Crystal record: Sr2LuIn (Fm-3m)

Sr2LuIn was derived from Sr2LaIn (Fm-3m; itself made from LiCa2In by substitution) by replacing La by Lu.

Method
We optimised the atoms and lattice with plane-wave PBE in VASP, keeping the symmetry. For comparison we relaxed it with the machine-learned potential PET-OMat-S.

Computing times, on virtual CPUs of a shared server
Method | k-points | One run
PBE (VASP) | 7×7×7 | 55 s on 1 CPU
PET-OMat-S | n/a | under 1 s on 1 CPU
One run is the wall time to compute the 4-atom cell from scratch, at fixed geometry with those k-points, plus any analysis of its bands, orbitals and charges, which differs between methods.

A machine-learned potential finds that this structure, once disturbed, distorts and gains at least 71 meV per atom. The density of states is a broadened average over interpolated bands, and can be 20% or more from the value at the Fermi level itself. The Fermi velocity is from interpolated bands, which at times puts it 10 to 20% too low.

Structure
data_Sr2LuIn
_symmetry_space_group_name_H-M 'Fm-3m'
_symmetry_Int_Tables_number 225
_cell_length_a 8.312
_cell_length_b 8.312
_cell_length_c 8.312
_cell_angle_alpha 90
_cell_angle_beta 90
_cell_angle_gamma 90
loop_
_atom_site_label
_atom_site_fract_x
_atom_site_fract_y
_atom_site_fract_z
Sr1 0.25 0.25 0.25
In1 0 0 0.5
Lu1 0 0 0

Stability
At 0 K, local-orbital PBEsol in the program SIESTA finds no imaginary vibration at the zone centre, though PET-OMat-S finds almost no stiffness against one strain.

Properties
Property | PBE | PET-OMat-S
Formation energy (eV/atom) | −0.005 | −0.003
Volume per atom (Å³) | 35.89 | 35.73
Density of states at E_F (states/eV per atom) | 0.56 | n/a
Highest phonon at Γ (cm⁻¹) | n/a | 110
Mean Fermi velocity (10⁵ m/s) | 3.8 | n/a

It has no band gap in PBE, and the states at the Fermi level are mainly Lu d and Sr d.